Trigonal Cd3Mn2Te5 from first principles

The starting structure is that of CdTe (Fm-3m), with 2/5 of the Cd replaced by Mn in one ordered arrangement.

We optimised the atoms and lattice with plane-wave PBEsol, keeping the symmetry. For comparison we relaxed it with the machine-learned potential MACE-MPA-0.

Computing times, on virtual CPUs of a shared Intel Xeon (Granite Rapids) server
Method | k-points | One run
PBEsol | 9×9×9 | 1.9 min on 6 CPUs
MACE-MPA-0 | n/a | under 1 s on 1 CPU
One run is the wall time to compute the 10-atom cell from scratch, at fixed geometry with those k-points, plus any analysis of its bands, orbitals and charges, which differs between methods.

The density of states is a broadened average over interpolated bands, and can be 20% or more from the value at the Fermi level itself. The formation energy's elemental references include antiferromagnetic fcc Mn. Bulk Cd3Mn2Te5 was computed with parallel spins. At its relaxed geometry under PBEsol, the lower of two antiparallel starts ends about 20 meV per magnetic atom lower, so the moment, gap and stability given are not the ground state's. The k-mesh alone can make changes of about 3% in the density of states, so its trend here is hardly resolved.

The crystal is trigonal (R-3m). Its primitive cell in POSCAR format:
Cd3Mn2Te5
1.0
4.1395 0 0
2.0698 0 -3.5849
-2.0698 17.0089 1.195
Mn Cd Te
2 3 5
Direct
0.302 0.302 0.9059
0.698 0.698 0.0941
0.9013 0.9013 0.7039
0.0987 0.0987 0.2961
0.5 0.5 0.5
0.6063 0.6063 0.8188
0 0 0
0.3937 0.3937 0.1812
0.7984 0.7984 0.3951
0.2016 0.2016 0.6049

At 0 K, PBEsol finds no imaginary vibration at the zone centre.

Property | PBEsol | MACE-MPA-0
Formation energy (eV/atom) | −0.130 | −0.236
Spin moment per atom (μB) | 0.90 | n/a
Volume per atom (Å³) | 25.24 | 27.28
Bulk modulus (GPa) | n/a | 44
Density of states at E_F (states/eV per atom) | 0.41 | n/a

It has no band gap in PBEsol, and the states at the Fermi level are mainly Te p and Mn d.